Tetragonal Mn5Co2Pt2Ni from first principles

This crystal was built from Fe5Co2Pt2Ni (P4mm; itself made from CoFe by substitution) by replacing Fe by Mn.

We optimised the atoms and lattice with plane-wave PBEsol in VASP, keeping the symmetry. We then ran r2SCAN (VASP) on the result. For comparison we relaxed it with the machine-learned potential PET-OMat-S.

Computing times, on virtual CPUs of a shared Intel Xeon server
Method | k-points | One run
PBEsol (VASP) | 12×12×2 | 2.4 min on 16 CPUs
r2SCAN (VASP) | 12×12×2 | 12 min on 12 CPUs
PET-OMat-S | n/a | under 1 s on 1 CPU
One run is the wall time to compute the 10-atom cell from scratch, at fixed geometry with those k-points, plus any analysis of its bands, orbitals and charges, which differs between methods.

The formation energy's elemental references include antiferromagnetic fcc Mn. The density of states is a broadened average over interpolated bands, and can be 20% or more from the value at the Fermi level itself. Bulk Mn5Co2Pt2Ni was computed with parallel spins. At its relaxed geometry under PBEsol, one antiparallel start ends within 15 meV per magnetic atom, so the true order is left open.

The crystal is tetragonal (P4mm). Its primitive cell in extended XYZ format, in Å:
10
Lattice="0 0 2.8315 -2.8315 0 0 0 -15.6276 0" pbc="T T T"
Mn 0 -15.416 0
Mn 0 -2.739 0
Mn 0 -6.299 0
Mn 0 -9.81 0
Mn 0 -12.62 0
Co -1.416 -11.229 1.416
Co -1.416 -14.009 1.416
Ni -1.416 -1.237 1.416
Pt -1.416 -4.495 1.416
Pt -1.416 -8.098 1.416

Property | PBEsol | PET-OMat-S | r2SCAN
Formation energy (eV/atom) | −0.071 | −0.178 | n/a
Spin moment per atom (μB) | 2.07 | n/a | 2.21
Volume per atom (Å³) | 12.53 | 13.11 | n/a
Bulk modulus (GPa) | n/a | 160 | n/a
Density of states at E_F (states/eV per atom) | 0.72 | n/a | 0.56

It has no band gap in PBEsol. r2SCAN-L in the program VASP has no result, as it failed a test of convergence.

At 0 K, PET-OMat-S finds no imaginary vibration in a supercell of 40 atoms.